Relaxed structures: MgCuSb

In MgCuSb, one Sb atom in 16 was replaced by Sn or Bi. All runs used one cell of 48 atoms, in which the atoms and the lattice relaxed.

MgCuSb (Pnma), relaxed in r2SCAN:
{"group": "Pnma", "cell": {"a": 7.33, "b": 4.269, "c": 7.49}, "sites": [["Cu", "4c", 0.1009, 0.25, 0.5675], ["Mg", "4c", 0.0222, 0.25, 0.2102], ["Sb", "4c", 0.2414, 0.25, 0.8989]]}

MgCuSb (Pnma), relaxed in PBEsol:
{"group": "Pnma", "cell": {"a": 7.296, "b": 4.256, "c": 7.416}, "sites": [["Cu", "4c", 0.1027, 0.25, 0.5677], ["Mg", "4c", 0.0184, 0.25, 0.2109], ["Sb", "4c", 0.2426, 0.25, 0.9003]]}

Sn substituting for Sb in MgCuSb (Pnma), 1 in 16, relaxed in r2SCAN:
48
Lattice="-7.3335 0 -7.4757 7.3377 0 -7.4799 7.3356 -8.5281 -0.0021" pbc="T T T"
Mg -0.14 -1.071 -13.383
Mg 3.506 -5.329 -12.792
Sb 5.446 -7.462 -11.968
Sb 5.444 -3.197 -11.969
Cu 8.09 -7.462 -11.748
Cu 0.742 -3.209 -11.721
Cu 6.583 -5.327 -10.718
Cu -0.753 -1.069 -10.716
Sb 1.903 -5.323 -10.452
Sb 1.885 -1.072 -10.477
Mg 11.172 -7.462 -9.659
Mg 3.818 -7.462 -9.629
Mg 3.826 -3.203 -9.643
Mg 7.508 -7.462 -9.06
Mg 7.492 -3.197 -9.051
Mg 0.156 -3.199 -9.049
Sb -1.779 -5.31 -8.219
Sb 5.568 -5.335 -8.235
Sb -1.768 -1.061 -8.233
Sb 5.557 -1.086 -8.221
Cu 2.931 -5.321 -7.971
Cu 10.253 -5.326 -7.997
Cu -4.404 -1.075 -7.969
Cu 2.918 -1.07 -7.995
Cu 11.777 -7.462 -6.984
Cu -2.925 -3.178 -6.958
Cu 4.411 -3.219 -6.96
Cu 4.431 -7.462 -6.944
Sb 1.758 -7.462 -6.773
Sb 9.137 -7.462 -6.737
Sb 1.774 -3.193 -6.722
Sb 9.11 -3.203 -6.724
Mg 7.159 -5.369 -5.896
Mg -0.142 -5.325 -5.905
Mg -0.176 -1.027 -5.893
Mg 3.55 -5.393 -5.296
Mg 3.504 -1.067 -5.314
Mg -3.785 -1.003 -5.293
Sn 5.472 -7.462 -4.47
Sb 5.442 -3.199 -4.491
Cu 8.096 -7.462 -4.256
Cu 0.74 -3.187 -4.243
Cu 6.585 -5.332 -3.243
Cu -0.751 -1.064 -3.241
Sb 1.883 -5.324 -2.999
Sb 1.901 -1.073 -2.974
Mg 3.824 -3.193 -2.166
Mg 7.428 -7.462 -1.624

Sn substituting for Sb in MgCuSb (Pnma), 1 in 16, relaxed in PBEsol:
48
Lattice="-7.3085 0 -7.408 7.3114 0 -7.4109 7.3099 -8.495 -0.0015" pbc="T T T"
Mg -0.12 -1.066 -13.258
Mg 3.518 -5.309 -12.675
Sb 5.438 -7.433 -11.854
Sb 5.432 -3.182 -11.855
Cu 8.073 -7.433 -11.638
Cu 0.747 -3.195 -11.613
Cu 6.55 -5.306 -10.617
Cu -0.76 -1.065 -10.616
Sb 1.883 -5.304 -10.362
Sb 1.869 -1.068 -10.384
Mg 11.111 -7.433 -9.573
Mg 3.79 -3.19 -9.554
Mg 3.783 -7.433 -9.545
Mg 7.457 -7.433 -8.978
Mg 0.132 -3.185 -8.966
Mg 7.441 -3.187 -8.968
Sb 5.539 -5.315 -8.151
Sb -1.783 -5.289 -8.139
Sb -1.771 -1.056 -8.15
Sb 5.527 -1.082 -8.141
Cu 2.912 -5.302 -7.901
Cu 10.208 -5.305 -7.922
Cu -4.398 -1.069 -7.899
Cu 2.898 -1.066 -7.921
Cu 4.413 -7.433 -6.891
Cu 11.742 -7.433 -6.92
Cu -2.907 -3.165 -6.896
Cu 4.403 -3.206 -6.897
Sb 1.757 -7.433 -6.716
Sb 9.112 -7.433 -6.68
Sb 1.777 -3.183 -6.664
Sb 9.087 -3.188 -6.666
Mg -0.122 -5.305 -5.849
Mg 7.167 -5.341 -5.84
Mg -0.143 -1.031 -5.839
Mg 3.516 -1.062 -5.266
Mg 3.553 -5.369 -5.25
Mg -3.757 -1.002 -5.248
Sn 5.464 -7.433 -4.434
Sb 5.431 -3.189 -4.445
Cu 8.082 -7.433 -4.213
Cu 0.745 -3.176 -4.204
Cu 6.553 -5.308 -3.209
Cu -0.757 -1.063 -3.208
Sb 1.867 -5.303 -2.975
Sb 1.882 -1.068 -2.952
Mg 3.788 -3.181 -2.144
Mg 7.381 -7.433 -1.604

Bi substituting for Sb in MgCuSb (Pnma), 1 in 16, relaxed in r2SCAN:
48
Lattice="-7.3468 0 -7.5147 7.3294 0 -7.4975 7.3381 -8.5504 0.0086" pbc="T T T"
Mg -0.192 -1.072 -13.429
Mg 3.5 -5.343 -12.84
Sb 5.43 -7.482 -12.006
Sb 5.429 -3.204 -12.014
Cu 8.064 -7.482 -11.756
Cu 0.726 -3.203 -11.766
Cu 6.581 -5.343 -10.739
Cu -0.757 -1.07 -10.748
Sb 1.906 -5.332 -10.502
Sb 1.882 -1.072 -10.499
Mg 3.807 -7.482 -9.696
Mg 3.84 -3.203 -9.676
Mg 11.099 -7.482 -9.595
Mg 7.482 -7.482 -9.077
Mg 0.16 -3.191 -9.079
Mg 7.498 -3.222 -9.07
Sb -1.777 -5.34 -8.265
Sb 5.56 -5.347 -8.251
Sb -1.778 -1.066 -8.259
Sb 5.562 -1.072 -8.256
Cu 2.922 -5.344 -8.027
Cu 10.26 -5.329 -7.999
Cu -4.416 -1.069 -8.035
Cu 2.922 -1.084 -8.008
Cu 4.349 -7.482 -7.057
Cu 11.757 -7.482 -6.967
Cu -2.93 -3.21 -7.005
Cu 4.408 -3.203 -6.997
Sb 1.737 -7.482 -6.757
Sb 9.111 -7.482 -6.747
Sb 1.764 -3.206 -6.748
Sb 9.102 -3.206 -6.74
Mg -0.183 -5.34 -5.923
Mg 7.173 -5.343 -5.91
Mg -0.165 -1.07 -5.919
Mg 3.455 -5.313 -5.355
Mg -3.883 -1.1 -5.364
Mg 3.509 -1.07 -5.334
Bi 5.391 -7.482 -4.474
Sb 5.438 -3.209 -4.508
Cu 0.735 -3.21 -4.259
Cu 8.132 -7.482 -4.248
Cu 6.639 -5.287 -3.212
Cu -0.699 -1.126 -3.22
Sb 1.891 -5.341 -2.993
Sb 1.915 -1.081 -2.996
Mg 3.848 -3.21 -2.17
Mg 7.491 -7.482 -1.592

Bi substituting for Sb in MgCuSb (Pnma), 1 in 16, relaxed in PBEsol:
48
Lattice="-7.3176 0 -7.4394 7.3005 0 -7.4227 7.3091 -8.5253 0.0084" pbc="T T T"
Mg -0.165 -1.069 -13.29
Mg 3.517 -5.328 -12.716
Sb 5.419 -7.46 -11.874
Sb 5.416 -3.192 -11.885
Cu 8.046 -7.46 -11.639
Cu 0.735 -3.192 -11.65
Cu 6.539 -5.325 -10.63
Cu -0.771 -1.069 -10.638
Sb 1.891 -5.313 -10.408
Sb 1.864 -1.069 -10.403
Mg 3.762 -7.46 -9.596
Mg 3.797 -3.194 -9.575
Mg 11.023 -7.46 -9.494
Mg 7.422 -7.46 -8.991
Mg 0.128 -3.18 -8.991
Mg 7.437 -3.214 -8.982
Sb -1.778 -5.326 -8.174
Sb 5.528 -5.333 -8.154
Sb -1.781 -1.061 -8.163
Sb 5.531 -1.068 -8.166
Cu -4.413 -1.064 -7.955
Cu 2.896 -5.33 -7.947
Cu 10.208 -5.311 -7.92
Cu 2.899 -1.083 -7.928
Cu 4.339 -7.46 -6.983
Cu 11.728 -7.46 -6.896
Cu -2.906 -3.201 -6.935
Cu 4.403 -3.193 -6.926
Sb 1.735 -7.46 -6.701
Sb 9.087 -7.46 -6.693
Sb 1.766 -3.199 -6.692
Sb 9.075 -3.195 -6.683
Mg -0.156 -5.325 -5.859
Mg -0.129 -1.066 -5.856
Mg 7.18 -5.328 -5.848
Mg 3.468 -5.298 -5.306
Mg -3.841 -1.096 -5.314
Mg 3.525 -1.066 -5.285
Sb 5.425 -3.202 -4.453
Bi 5.381 -7.46 -4.418
Cu 8.121 -7.46 -4.208
Cu 0.744 -3.202 -4.219
Cu 6.604 -5.272 -3.181
Cu -0.705 -1.122 -3.189
Sb 1.872 -5.325 -2.972
Sb 1.9 -1.081 -2.977
Mg 3.805 -3.2 -2.143
Mg 7.436 -7.46 -1.585
